Relaxed structures: CuMnAs

Films of CuMnAs with (100) faces were cut to different thicknesses. Each has the bulk's composition, and bare surfaces. Indices refer to the conventional cell of the ordered crystal (P4/nmm). The in-plane lattice was held at the bulk's, and all atoms relaxed.

CuMnAs (P4/nmm), spin-polarized, not the ground state, relaxed in PBEsol (Quantum ESPRESSO):
{"group": "P4/nmm", "origin": 2, "cell": {"a": 3.576, "c": 6.355}, "sites": [["As", "2c", 0.25, 0.25, 0.7783], ["Cu", "2b", 0.25, 0.75, 0.5], ["Mn", "2c", 0.25, 0.25, 0.1552]]}

The (100) surface of CuMnAs (P4/nmm), 3.5 Å film, spin-polarized, not the ground state, relaxed in PBEsol (Quantum ESPRESSO):
6
Lattice="3.5636 0 0 0 6.3611 0 0 0 14.7739" pbc="T T F"
As 1.782 1.536 6.279
Cu 0 3.268 6.553
Mn 1.782 5.48 6.989
Mn 0 0.881 7.785
Cu 1.782 3.093 8.221
As 0 4.825 8.495

The (100) surface of CuMnAs (P4/nmm), 5.3 Å film, spin-polarized, not the ground state, relaxed in PBEsol (Quantum ESPRESSO):
9
Lattice="3.5636 0 0 0 6.3611 0 0 0 16.5479" pbc="T T F"
As 1.782 1.501 6.321
Cu 0 3.139 6.512
Mn 1.782 5.487 6.794
Mn 0 0.959 8.274
Cu 1.782 3.026 8.274
As 0 4.837 8.274
Mn 1.782 5.487 9.754
Cu 0 3.139 10.036
As 1.782 1.501 10.227

The (100) surface of CuMnAs (P4/nmm), 7.1 Å film, spin-polarized, not the ground state, relaxed in PBEsol (Quantum ESPRESSO):
12
Lattice="3.5636 0 0 0 6.3611 0 0 0 18.3218" pbc="T T F"
As 1.782 1.625 6.309
Cu 0 3.249 6.564
Mn 1.782 5.672 6.919
Mn 0 0.997 8.22
Cu 1.782 3.17 8.26
As 0 4.943 8.353
As 1.782 1.418 9.969
Cu 0 3.191 10.062
Mn 1.782 5.364 10.102
Mn 0 0.69 11.403
Cu 1.782 3.112 11.758
As 0 4.736 12.012

The (100) surface of CuMnAs (P4/nmm), 8.9 Å film, spin-polarized, not the ground state, relaxed in PBEsol (Quantum ESPRESSO):
15
Lattice="3.5636 0 0 0 6.3611 0 0 0 20.0958" pbc="T T F"
As 1.782 1.549 6.284
Cu 0 3.161 6.561
Mn 1.782 5.6 6.912
Mn 0 0.945 8.227
Cu 1.782 3.076 8.269
As 0 4.855 8.335
As 1.782 1.348 10.048
Cu 0 3.086 10.048
Mn 1.782 5.355 10.048
Cu 1.782 3.076 11.827
As 0 4.855 11.76
Mn 0 0.945 11.869
Mn 1.782 5.6 13.183
Cu 0 3.161 13.535
As 1.782 1.549 13.812
